Relaxed structures: Pd2AuZn

Films of Pd2AuZn with (110) faces were cut to different thicknesses. Each has the bulk's composition, and bare surfaces. The in-plane lattice was held at the bulk's, and all atoms relaxed.

Pd2AuZn (Fm-3m), relaxed in r2SCAN:
{"group": "Fm-3m", "cell": {"a": 6.253}, "sites": [["Au", "4a", 0, 0, 0], ["Pd", "8c", 0.25, 0.25, 0.25], ["Zn", "4b", 0, 0, 0.5]]}

Pd2AuZn (Fm-3m), relaxed in PBEsol:
{"group": "Fm-3m", "cell": {"a": 6.206}, "sites": [["Au", "4a", 0, 0, 0], ["Pd", "8c", 0.25, 0.25, 0.25], ["Zn", "4b", 0, 0, 0.5]]}

Pd2AuZn (Fm-3m), relaxed in r2SCAN+SOC:
{"group": "Fm-3m", "cell": {"a": 6.246}, "sites": [["Au", "4a", 0, 0, 0], ["Pd", "8c", 0.25, 0.25, 0.25], ["Zn", "4b", 0, 0, 0.5]]}

The (110) surface of Pd2AuZn (Fm-3m), 4.4 Å film, relaxed in r2SCAN:
8
Lattice="4.4211 0 0 0 6.2524 0 0 0 15.1941" pbc="T T F"
Au 2.211 3.126 6.254
Zn 2.211 0 6.583
Pd 0 1.476 6.637
Pd 0 4.776 6.637
Pd 2.211 1.65 8.557
Zn 0 3.126 8.611
Pd 2.211 4.602 8.557
Au 0 0 8.94

The (110) surface of Pd2AuZn (Fm-3m), 4.4 Å film, relaxed in PBEsol:
8
Lattice="4.3881 0 0 0 6.2058 0 0 0 15.1941" pbc="T T F"
Au 2.194 3.103 6.281
Zn 2.194 0 6.564
Pd 0 1.48 6.644
Pd 0 4.725 6.644
Pd 2.194 1.623 8.55
Pd 2.194 4.583 8.55
Zn 0 3.103 8.63
Au 0 0 8.913

The (110) surface of Pd2AuZn (Fm-3m), 6.6 Å film, relaxed in r2SCAN:
12
Lattice="4.4211 0 0 0 6.2524 0 0 0 17.3881" pbc="T T F"
Au 2.211 3.126 6.326
Zn 2.211 0 6.644
Pd 0 1.558 6.55
Pd 0 4.695 6.55
Au 0 0 8.694
Pd 2.211 1.662 8.694
Zn 0 3.126 8.694
Pd 2.211 4.591 8.694
Zn 2.211 0 10.744
Pd 0 1.558 10.838
Pd 0 4.695 10.838
Au 2.211 3.126 11.062

The (110) surface of Pd2AuZn (Fm-3m), 6.6 Å film, relaxed in PBEsol:
12
Lattice="4.3881 0 0 0 6.2058 0 0 0 17.3881" pbc="T T F"
Au 2.194 3.103 6.356
Zn 2.194 0 6.644
Pd 0 1.555 6.568
Pd 0 4.65 6.568
Au 0 0 8.694
Pd 2.194 1.64 8.694
Zn 0 3.103 8.694
Pd 2.194 4.565 8.694
Zn 2.194 0 10.744
Pd 0 1.555 10.82
Pd 0 4.65 10.82
Au 2.194 3.103 11.032

The (110) surface of Pd2AuZn (Fm-3m), 8.8 Å film, relaxed in r2SCAN:
16
Lattice="4.4211 0 0 0 6.2524 0 0 0 19.5822" pbc="T T F"
Au 2.211 3.126 6.232
Zn 2.211 0 6.528
Pd 0 1.563 6.608
Pd 0 4.69 6.608
Pd 2.211 1.617 8.565
Pd 2.211 4.636 8.565
Au 0 0 8.778
Zn 0 3.126 8.798
Zn 2.211 0 10.784
Au 2.211 3.126 10.804
Pd 0 1.51 11.017
Pd 0 4.743 11.017
Pd 2.211 1.563 12.974
Pd 2.211 4.689 12.974
Zn 0 3.126 13.055
Au 0 0 13.35

The (110) surface of Pd2AuZn (Fm-3m), 8.8 Å film, relaxed in PBEsol:
16
Lattice="4.3881 0 0 0 6.2058 0 0 0 19.5822" pbc="T T F"
Au 2.194 3.103 6.268
Zn 2.194 0 6.531
Pd 0 1.563 6.639
Pd 0 4.642 6.639
Pd 2.194 1.6 8.571
Pd 2.194 4.606 8.571
Au 0 0 8.785
Zn 0 3.103 8.822
Zn 2.194 0 10.761
Au 2.194 3.103 10.797
Pd 0 1.503 11.011
Pd 0 4.703 11.011
Pd 2.194 1.539 12.944
Pd 2.194 4.666 12.944
Zn 0 3.103 13.051
Au 0 0 13.314

The (110) surface of Pd2AuZn (Fm-3m), 11.0 Å film, relaxed in r2SCAN:
20
Lattice="4.4211 0 0 0 6.2524 0 0 0 21.7763" pbc="T T F"
Au 2.211 3.126 6.284
Zn 2.211 0 6.582
Pd 0 1.545 6.554
Pd 0 4.708 6.554
Pd 2.211 1.623 8.634
Pd 2.211 4.629 8.634
Au 0 0 8.724
Zn 0 3.126 8.662
Zn 2.211 0 10.888
Pd 0 1.583 10.888
Au 2.211 3.126 10.888
Pd 0 4.669 10.888
Au 0 0 13.052
Pd 2.211 1.623 13.142
Zn 0 3.126 13.115
Pd 2.211 4.629 13.142
Zn 2.211 0 15.194
Pd 0 1.545 15.222
Pd 0 4.708 15.222
Au 2.211 3.126 15.492

The (110) surface of Pd2AuZn (Fm-3m), 11.0 Å film, relaxed in PBEsol:
20
Lattice="4.3881 0 0 0 6.2058 0 0 0 21.7763" pbc="T T F"
Au 2.194 3.103 6.338
Zn 2.194 0 6.601
Pd 0 1.546 6.588
Pd 0 4.66 6.588
Au 0 0 8.733
Pd 2.194 1.603 8.658
Zn 0 3.103 8.691
Pd 2.194 4.603 8.658
Zn 2.194 0 10.888
Pd 0 1.568 10.888
Au 2.194 3.103 10.888
Pd 0 4.638 10.888
Au 0 0 13.043
Pd 2.194 1.603 13.118
Zn 0 3.103 13.085
Pd 2.194 4.603 13.118
Zn 2.194 0 15.176
Pd 0 1.546 15.188
Pd 0 4.66 15.188
Au 2.194 3.103 15.438

The (110) surface of Pd2AuZn (Fm-3m), 11.0 Å film, relaxed in r2SCAN+SOC:
20
Lattice="4.4168 0 0 0 6.2463 0 0 0 21.7763" pbc="T T F"
Au 2.208 3.123 6.305
Zn 2.208 0 6.586
Pd 0 1.549 6.556
Pd 0 4.697 6.556
Pd 2.208 1.617 8.643
Pd 2.208 4.629 8.643
Au 0 0 8.72
Zn 0 3.123 8.668
Zn 2.208 0 10.888
Pd 0 1.578 10.888
Au 2.208 3.123 10.888
Pd 0 4.668 10.888
Au 0 0 13.056
Pd 2.208 1.617 13.133
Zn 0 3.123 13.109
Pd 2.208 4.629 13.133
Zn 2.208 0 15.19
Pd 0 1.549 15.22
Pd 0 4.697 15.22
Au 2.208 3.123 15.471
